Monoclinic Ni3Ga4 from first principles

The starting structure is that of Ni3Sn4 (C2/m), with Sn replaced by Ga.

How was it computed?
VASP relaxed the cell in PBEsol, with PBE PAW potentials (Ni, Ga_d), a 450 eV cutoff, Gaussian smearing of 0.1 eV. A copy was also relaxed with the machine-learned potential PET-OMat-S.

Computing times, on virtual CPUs of a shared server
Method | k-points | One run
PBEsol (VASP) | 11×11×9 | 4.3 min on 4 CPUs
PET-OMat-S | n/a | under 1 s on 1 CPU
One run is the wall time to compute the 7-atom cell from scratch, at fixed geometry with those k-points, plus any analysis of its bands, orbitals and charges, which differs between methods.

The density of states is a broadened average over interpolated bands, and can be 20% or more from the value at the Fermi level itself. The properties listed below are for a state with no moment on Ni. The k-mesh alone can make changes of about 3% in the density of states, so its trend here is hardly resolved.

Where are the atoms?
{"space_group": "C2/m (No. 12)", "abc_angstrom": [11.411, 3.768, 4.772], "angles": [90, 106.62, 90], "sites": [["Ni", "2a", 0, 0, 0], ["Ni", "4i", 0.2125, 0, 0.3289], ["Ga", "4i", 0.5763, 0, 0.3114], ["Ga", "4i", 0.1706, 0, 0.8042]]}

What is known of its stability?
At 0 K, PET-OMat-S finds no imaginary vibration in a supercell of 56 atoms.

What does the calculation predict?
Property | PBEsol | PET-OMat-S
Formation energy (eV/atom) | −0.314 | −0.275
Volume per atom (Å³) | 14.04 | 14.61
Bulk modulus (GPa) | n/a | 100
Density of states at E_F (states/eV per atom) | 0.46 | n/a

It has no band gap in PBEsol, and the states at the Fermi level are mainly Ni d.